Relaxed structures: BeO

The crystal structure of BeO was changed from P42/mnm to zinc blende, wurtzite or P63/m. The composition was held, and the atoms and the lattice relaxed within each structure's symmetry.

BeO (P42/mnm), relaxed in MS-B86bl (VASP):
{"group": "P4_2/mnm", "cell": {"a": 4.651, "c": 2.707}, "sites": [["Be", "4f", 0.1735, 0.1735, 0], ["O", "4g", 0.1886, 0.8114, 0]]}

BeO (F-43m), relaxed in MS-B86bl (VASP):
{"group": "F-43m", "cell": {"a": 3.832}, "sites": [["Be", "4a", 0, 0, 0], ["O", "4c", 0.25, 0.25, 0.25]]}

BeO (P63mc), relaxed in LDA (GPAW):
{"group": "P6_3mc", "cell": {"a": 2.681, "c": 4.355}, "sites": [["Be", "2b", "1/3", "2/3", 0.0002], ["O", "2b", "1/3", "2/3", 0.3778]]}

BeO (P63mc), relaxed in MS-B86bl (VASP):
{"group": "P6_3mc", "cell": {"a": 2.716, "c": 4.41}, "sites": [["Be", "2b", "1/3", "2/3", 0.0001], ["O", "2b", "1/3", "2/3", 0.3779]]}

BeO (P63/m), relaxed in LDA (GPAW):
{"group": "P6_3/m", "cell": {"a": 6.376, "c": 2.74}, "sites": [["Be", "6h", 0.0671, 0.4058, 0.25], ["O", "6h", 0.0905, 0.686, 0.25]]}

BeO (P63/m), relaxed in MS-B86bl (VASP):
{"group": "P6_3/m", "cell": {"a": 6.454, "c": 2.771}, "sites": [["Be", "6h", 0.0674, 0.4056, 0.25], ["O", "6h", 0.0904, 0.6864, 0.25]]}
